Relaxed structures: Ni2CuSn

Hydrostatic pressure was applied to Ni2CuSn. The atoms and the lattice relaxed at each pressure.

Ni2CuSn (F-43m), at 1.5 GPa, relaxed in r2SCAN (VASP):
{"group": "F-43m", "cell": {"a": 5.915}, "sites": [["Cu", "4d", 0.25, 0.25, 0.75], ["Ni", "4b", 0, 0, 0.5], ["Ni", "4c", 0.25, 0.25, 0.25], ["Sn", "4a", 0, 0, 0]]}

Ni2CuSn (F-43m), at 1.5 GPa, relaxed in r2SCAN+rVV10 (VASP):
{"group": "F-43m", "cell": {"a": 5.897}, "sites": [["Cu", "4d", 0.25, 0.25, 0.75], ["Ni", "4b", 0, 0, 0.5], ["Ni", "4c", 0.25, 0.25, 0.25], ["Sn", "4a", 0, 0, 0]]}

Ni2CuSn (F-43m), at 1.5 GPa, relaxed in LDA (CP2K):
{"group": "F-43m", "cell": {"a": 5.833}, "sites": [["Cu", "4d", 0.25, 0.25, 0.75], ["Ni", "4b", 0, 0, 0.5], ["Ni", "4c", 0.25, 0.25, 0.25], ["Sn", "4a", 0, 0, 0]]}

Ni2CuSn (F-43m), at 3 GPa, relaxed in r2SCAN (VASP):
{"group": "F-43m", "cell": {"a": 5.898}, "sites": [["Cu", "4d", 0.25, 0.25, 0.75], ["Ni", "4b", 0, 0, 0.5], ["Ni", "4c", 0.25, 0.25, 0.25], ["Sn", "4a", 0, 0, 0]]}

Ni2CuSn (F-43m), at 3 GPa, relaxed in PBEsol (Quantum ESPRESSO):
{"group": "F-43m", "cell": {"a": 5.874}, "sites": [["Cu", "4d", 0.25, 0.25, 0.75], ["Ni", "4b", 0, 0, 0.5], ["Ni", "4c", 0.25, 0.25, 0.25], ["Sn", "4a", 0, 0, 0]]}

Ni2CuSn (F-43m), at 3 GPa, relaxed in r2SCAN+rVV10 (VASP):
{"group": "F-43m", "cell": {"a": 5.88}, "sites": [["Cu", "4d", 0.25, 0.25, 0.75], ["Ni", "4b", 0, 0, 0.5], ["Ni", "4c", 0.25, 0.25, 0.25], ["Sn", "4a", 0, 0, 0]]}

Ni2CuSn (F-43m), at 3 GPa, relaxed in LDA (CP2K):
{"group": "F-43m", "cell": {"a": 5.818}, "sites": [["Cu", "4d", 0.25, 0.25, 0.75], ["Ni", "4b", 0, 0, 0.5], ["Ni", "4c", 0.25, 0.25, 0.25], ["Sn", "4a", 0, 0, 0]]}

Ni2CuSn (F-43m), at 4.5 GPa, relaxed in r2SCAN (VASP):
{"group": "F-43m", "cell": {"a": 5.882}, "sites": [["Cu", "4d", 0.25, 0.25, 0.75], ["Ni", "4b", 0, 0, 0.5], ["Ni", "4c", 0.25, 0.25, 0.25], ["Sn", "4a", 0, 0, 0]]}

Ni2CuSn (F-43m), at 4.5 GPa, relaxed in PBEsol (Quantum ESPRESSO):
{"group": "F-43m", "cell": {"a": 5.859}, "sites": [["Cu", "4d", 0.25, 0.25, 0.75], ["Ni", "4b", 0, 0, 0.5], ["Ni", "4c", 0.25, 0.25, 0.25], ["Sn", "4a", 0, 0, 0]]}

Ni2CuSn (F-43m), at 4.5 GPa, relaxed in r2SCAN+rVV10 (VASP):
{"group": "F-43m", "cell": {"a": 5.865}, "sites": [["Cu", "4d", 0.25, 0.25, 0.75], ["Ni", "4b", 0, 0, 0.5], ["Ni", "4c", 0.25, 0.25, 0.25], ["Sn", "4a", 0, 0, 0]]}

Ni2CuSn (F-43m), at 4.5 GPa, relaxed in LDA (CP2K):
{"group": "F-43m", "cell": {"a": 5.804}, "sites": [["Cu", "4d", 0.25, 0.25, 0.75], ["Ni", "4b", 0, 0, 0.5], ["Ni", "4c", 0.25, 0.25, 0.25], ["Sn", "4a", 0, 0, 0]]}

Ni2CuSn (F-43m), at 6 GPa, relaxed in r2SCAN (VASP):
{"group": "F-43m", "cell": {"a": 5.867}, "sites": [["Cu", "4d", 0.25, 0.25, 0.75], ["Ni", "4b", 0, 0, 0.5], ["Ni", "4c", 0.25, 0.25, 0.25], ["Sn", "4a", 0, 0, 0]]}

Ni2CuSn (F-43m), at 6 GPa, relaxed in PBEsol (Quantum ESPRESSO):
{"group": "F-43m", "cell": {"a": 5.844}, "sites": [["Cu", "4d", 0.25, 0.25, 0.75], ["Ni", "4b", 0, 0, 0.5], ["Ni", "4c", 0.25, 0.25, 0.25], ["Sn", "4a", 0, 0, 0]]}

Ni2CuSn (F-43m), at 6 GPa, relaxed in r2SCAN+rVV10 (VASP):
{"group": "F-43m", "cell": {"a": 5.85}, "sites": [["Cu", "4d", 0.25, 0.25, 0.75], ["Ni", "4b", 0, 0, 0.5], ["Ni", "4c", 0.25, 0.25, 0.25], ["Sn", "4a", 0, 0, 0]]}

Ni2CuSn (F-43m), at 6 GPa, relaxed in LDA (CP2K):
{"group": "F-43m", "cell": {"a": 5.79}, "sites": [["Cu", "4d", 0.25, 0.25, 0.75], ["Ni", "4b", 0, 0, 0.5], ["Ni", "4c", 0.25, 0.25, 0.25], ["Sn", "4a", 0, 0, 0]]}
